Relaxed structures: Hf2ZrTa3N6

The amount of Nb in Hf2ZrTa3N6 was varied, by putting it in place of one Ta atom (site 3 of 3) in cells of 48 and 24 atoms. In each cell the atoms and the lattice relaxed.

Nb substituting for Ta (site 3 of 3) in Hf2ZrTa3N6 (P3m1), 8.33% Nb, relaxed in r2SCAN:
{"group": "P3m1", "cell": {"a": 6.084, "c": 16.657}, "sites": [["Hf", "1c", "2/3", "1/3", 0.2512], ["Hf", "1c", "2/3", "1/3", 0.9173], ["Hf", "3d", 0.1664, 0.3329, 0.9165], ["Hf", "3d", 0.1666, 0.3333, 0.2512], ["N", "1b", "1/3", "2/3", 0.0028], ["N", "1b", "1/3", "2/3", 0.1633], ["N", "1b", "1/3", "2/3", 0.331], ["N", "1b", "1/3", "2/3", 0.505], ["N", "1b", "1/3", "2/3", 0.6679], ["N", "1b", "1/3", "2/3", 0.8299], ["N", "3d", 0.3329, 0.1664, 0.5049], ["N", "3d", 0.333, 0.1665, 0.0029], ["N", "3d", 0.3333, 0.1667, 0.331], ["N", "3d", 0.3334, 0.1667, 0.1634], ["N", "3d", 0.3365, 0.1683, 0.8305], ["N", "3d", 0.3373, 0.1686, 0.6673], ["Nb", "1a", 0, 0, 0.7506], ["Ta", "1a", 0, 0, 0.083], ["Ta", "1c", "2/3", "1/3", 0.5831], ["Ta", "3d", 0.0001, 0.5001, 0.083], ["Ta", "3d", 0.1666, 0.3332, 0.5837], ["Ta", "3d", 0.5008, 0.0017, 0.7508], ["Zr", "1a", 0, 0, 0.415], ["Zr", "3d", 0.0001, 0.5, 0.415]]}

Nb substituting for Ta (site 3 of 3) in Hf2ZrTa3N6 (P3m1), 8.33% Nb, relaxed in PBEsol:
{"group": "P3m1", "cell": {"a": 6.06, "c": 16.5}, "sites": [["Hf", "1c", "2/3", "1/3", 0.2511], ["Hf", "1c", "2/3", "1/3", 0.917], ["Hf", "3d", 0.1665, 0.333, 0.9162], ["Hf", "3d", 0.1667, 0.3333, 0.2511], ["N", "1b", "1/3", "2/3", 0.0025], ["N", "1b", "1/3", "2/3", 0.163], ["N", "1b", "1/3", "2/3", 0.3316], ["N", "1b", "1/3", "2/3", 0.5052], ["N", "1b", "1/3", "2/3", 0.6678], ["N", "1b", "1/3", "2/3", 0.8299], ["N", "3d", 0.3328, 0.1664, 0.5051], ["N", "3d", 0.333, 0.1665, 0.0026], ["N", "3d", 0.3333, 0.1667, 0.3316], ["N", "3d", 0.3334, 0.1667, 0.163], ["N", "3d", 0.3359, 0.168, 0.8304], ["N", "3d", 0.3366, 0.1683, 0.6672], ["Nb", "1a", 0, 0, 0.7506], ["Ta", "1a", 0, 0, 0.0827], ["Ta", "1c", "2/3", "1/3", 0.5833], ["Ta", "3d", 0.0001, 0.5001, 0.0827], ["Ta", "3d", 0.1666, 0.3331, 0.5839], ["Ta", "3d", 0.5007, 0.0013, 0.7507], ["Zr", "1a", 0, 0, 0.4155], ["Zr", "3d", 0.0001, 0.5, 0.4155]]}

Nb substituting for Ta (site 3 of 3) in Hf2ZrTa3N6 (P3m1), 16.7% Nb, relaxed in r2SCAN:
24
Lattice="3.0434 0 0 -1.5217 2.6357 0 0 0 33.2957" pbc="T T T"
N 0 0 0.051
Ta 0 1.757 1.386
N 0 0 2.724
Hf 1.522 0.879 4.187
N 0 0 5.515
Zr 0 1.757 6.914
N 0 0 8.403
Ta 1.522 0.879 9.716
N 0 0 11.095
Nb 0 1.757 12.495
N 0 0 13.835
Hf 1.522 0.879 15.254
N 0 0 16.691
Ta 0 1.757 18.025
N 0 0 19.363
Hf 1.522 0.879 20.825
N 0 0 22.156
Zr 0 1.757 23.554
N 0 0 25.054
Ta 1.522 0.879 26.361
N 0 0 27.764
Ta 0 1.757 29.149
N 0 0 30.471
Hf 1.522 0.879 31.914

Nb substituting for Ta (site 3 of 3) in Hf2ZrTa3N6 (P3m1), 16.7% Nb, relaxed in PBEsol:
24
Lattice="3.0309 0 0 -1.5154 2.6248 0 0 0 32.9901" pbc="T T T"
N 0 0 0.046
Ta 0 1.75 1.368
N 0 0 2.692
Hf 1.515 0.875 4.146
N 0 0 5.474
Zr 0 1.75 6.858
N 0 0 8.333
Ta 1.515 0.875 9.633
N 0 0 10.997
Nb 0 1.75 12.38
N 0 0 13.702
Hf 1.515 0.875 15.109
N 0 0 16.534
Ta 0 1.75 17.855
N 0 0 19.179
Hf 1.515 0.875 20.633
N 0 0 21.962
Zr 0 1.75 23.345
N 0 0 24.827
Ta 1.515 0.875 26.122
N 0 0 27.507
Ta 0 1.75 28.879
N 0 0 30.189
Hf 1.515 0.875 31.615
